Relaxed structures: ZrH

One point defect at a time was put into ZrH: Zr vacancy; H interstitial. The perfect cell has 32 atoms. Its lattice was held, and the atoms relaxed.

A neutral Zr vacancy in ZrH (P42/mmc), 32-atom cell, relaxed in PBEsol:
{"group": "Fmmm", "cell": {"a": 9.994, "b": 12.752, "c": 12.752}, "sites": [["H", "16o", 0.1159, 0.1319, 0], ["H", "16o", 0.1271, 0.1071, 0.5], ["H", "32p", 0.1252, 0.1249, 0.2525], ["Zr", "4a", 0, 0, 0], ["Zr", "8c", 0, 0.25, 0.25], ["Zr", "8h", 0, 0.2312, 0.5], ["Zr", "8i", 0, 0, 0.2579], ["Zr", "32p", 0.2465, 0.1264, 0.1232]]}

A neutral H interstitial in ZrH (P42/mmc), 32-atom cell, relaxed in PBEsol:
{"group": "I-42m", "cell": {"a": 9.017, "c": 9.994}, "sites": [["H", "2b", 0, 0, 0.5], ["H", "8f", 0, 0.2489, 0], ["H", "8g", 0, 0.2503, 0.5], ["H", "16j", 0, 0.2507, 0.2503], ["Zr", "8i", 0.1244, 0.1244, 0.8739], ["Zr", "8i", 0.1285, 0.1285, 0.3737], ["Zr", "16j", 0.1245, 0.3747, 0.1249]]}
